Relaxed structures: Ti3CrN4

In Ti3CrN4, a fraction x of the Ti atoms was replaced by Hf. Every composition used one cell of 16 atoms with 6 of these sites, and the atoms and the lattice relaxed.

HfTi5Cr2N8 (I4/mmm), spin-polarized, not the ground state, relaxed in PBEsol (VASP):
{"group": "I4/mmm", "cell": {"a": 4.24, "c": 16.806}, "sites": [["Cr", "4e", 0, 0, 0.2499], ["Hf", "2a", 0, 0, 0], ["N", "4c", 0, 0.5, 0], ["N", "4d", 0, 0.5, 0.25], ["N", "4e", 0, 0, 0.1292], ["N", "4e", 0, 0, 0.3726], ["Ti", "2b", 0, 0, 0.5], ["Ti", "8g", 0, 0.5, 0.1318]]}

Hf3Ti3Cr2N8 (Immm), spin-polarized, relaxed in PBEsol (VASP):
{"group": "Immm", "cell": {"a": 4.326, "b": 4.329, "c": 17.146}, "sites": [["Cr", "4i", 0, 0, 0.2494], ["Hf", "2a", 0, 0, 0], ["Hf", "4j", 0, 0.5, 0.1316], ["N", "2b", 0, 0.5, 0.5], ["N", "2d", 0, 0.5, 0], ["N", "4i", 0, 0, 0.1284], ["N", "4i", 0, 0, 0.3721], ["N", "4j", 0, 0.5, 0.2541], ["Ti", "2c", 0, 0, 0.5], ["Ti", "4j", 0, 0.5, 0.3708]]}

Hf5TiCr2N8 (I4/mmm), spin-polarized, relaxed in PBEsol (VASP):
{"group": "I4/mmm", "cell": {"a": 4.403, "c": 17.484}, "sites": [["Cr", "4e", 0, 0, 0.2488], ["Hf", "2a", 0, 0, 0], ["Hf", "8g", 0, 0.5, 0.1296], ["N", "4c", 0, 0.5, 0], ["N", "4d", 0, 0.5, 0.25], ["N", "4e", 0, 0, 0.128], ["N", "4e", 0, 0, 0.3713], ["Ti", "2b", 0, 0, 0.5]]}

Hf3CrN4 (P4/mmm), spin-polarized, relaxed in r2SCAN (VASP):
{"group": "P4/mmm", "cell": {"a": 3.163, "c": 8.861}, "sites": [["Cr", "1b", 0, 0, 0.5], ["Hf", "1a", 0, 0, 0], ["Hf", "2h", 0.5, 0.5, 0.262], ["N", "1c", 0.5, 0.5, 0], ["N", "1d", 0.5, 0.5, 0.5], ["N", "2g", 0, 0, 0.2578]]}

Hf3CrN4 (P4/mmm), spin-polarized, relaxed in PBEsol (VASP):
{"group": "P4/mmm", "cell": {"a": 3.138, "c": 8.799}, "sites": [["Cr", "1b", 0, 0, 0.5], ["Hf", "1a", 0, 0, 0], ["Hf", "2h", 0.5, 0.5, 0.2633], ["N", "1c", 0.5, 0.5, 0], ["N", "1d", 0.5, 0.5, 0.5], ["N", "2g", 0, 0, 0.2581]]}
